SrCaIrO4 (I4mm)

This crystal was built from SrCaRuO4 (I4mm; itself made from Sr2RuO4 by substitution) by replacing Ru by Ir.

Method
Structure relaxed by PBE in the program VASP. Relaxed separately: the machine-learned potential MACE-MPA-0.

Computing times, on virtual CPUs of a shared server
Method | k-points | One run
PBE (VASP) | 10×10×10 | 3.1 min on 4 CPUs
MACE-MPA-0 | n/a | under 1 s on 1 CPU
One run is the wall time to compute the 7-atom cell from scratch, at fixed geometry with those k-points, plus any analysis of its bands, orbitals and charges, which differs between methods.

A machine-learned potential finds that this structure, once disturbed, distorts and gains at least 61 meV per atom. The density of states is a broadened average over interpolated bands, and can be 20% or more from the value at the Fermi level itself. PBE often misses the gap of magnetic compounds like this one. The spins were started parallel, and another order may lie lower.

Properties
Formation energy (eV/atom): PBE gives −1.925
Spin moment per atom (μB): PBE gives 0.09
Volume per atom (Å³): PBE gives 13.67, MACE-MPA-0 gives 13.66
Density of states at E_F (states/eV per atom): PBE gives 0.48

It has no band gap in PBE, and the states at the Fermi level are mainly Ir d and O p.

Stability
At 0 K, MACE-MPA-0 finds it unstable, with imaginary vibration at the zone centre (down to 26i cm⁻¹).

Structure
Tetragonal, I4mm (No. 107), with a = 3.920 Å, c = 12.456 Å
O 2a (0, 0, 0.1713), 2a (0, 0, 0.8385), 4b (0, 1/2, 0.4900)
Ca 2a (0, 0, 0.3560)
Sr 2a (0, 0, 0.6507)
Ir 2a (0, 0, 0.0033)